Relaxed structures: LiIrSe2

In LiIrSe2, every Li atom was replaced by Na or K. Each began in the structure of LiIrSe2, and the atoms and the lattice relaxed within its symmetry.

LiIrSe2 (P-3m1), relaxed in PBEsol (Quantum ESPRESSO):
{"group": "P-3m1", "cell": {"a": 3.807, "c": 5.627}, "sites": [["Ir", "1b", 0, 0, 0.5], ["Li", "1a", 0, 0, 0], ["Se", "2d", "1/3", "2/3", 0.286]]}

LiIrSe2 (P-3m1), relaxed in LDA (VASP):
{"group": "P-3m1", "cell": {"a": 3.798, "c": 5.514}, "sites": [["Ir", "1b", 0, 0, 0.5], ["Li", "1a", 0, 0, 0], ["Se", "2d", "1/3", "2/3", 0.282]]}

LiIrSe2 (P-3m1), relaxed in GAM (VASP):
{"group": "P-3m1", "cell": {"a": 3.862, "c": 5.957}, "sites": [["Ir", "1b", 0, 0, 0.5], ["Li", "1a", 0, 0, 0], ["Se", "2d", "1/3", "2/3", 0.2939]]}

NaIrSe2 (P-3m1), relaxed in LDA (VASP):
{"group": "P-3m1", "cell": {"a": 3.8, "c": 6.338}, "sites": [["Ir", "1b", 0, 0, 0.5], ["Na", "1a", 0, 0, 0], ["Se", "2d", "1/3", "2/3", 0.3114]]}

NaIrSe2 (P-3m1), relaxed in GAM (VASP):
{"group": "P-3m1", "cell": {"a": 3.879, "c": 6.663}, "sites": [["Ir", "1b", 0, 0, 0.5], ["Na", "1a", 0, 0, 0], ["Se", "2d", "1/3", "2/3", 0.3168]]}

KIrSe2 (P-3m1), relaxed in LDA (VASP):
{"group": "P-3m1", "cell": {"a": 3.832, "c": 6.982}, "sites": [["Ir", "1b", 0, 0, 0.5], ["K", "1a", 0, 0, 0], ["Se", "2d", "1/3", "2/3", 0.3317]]}
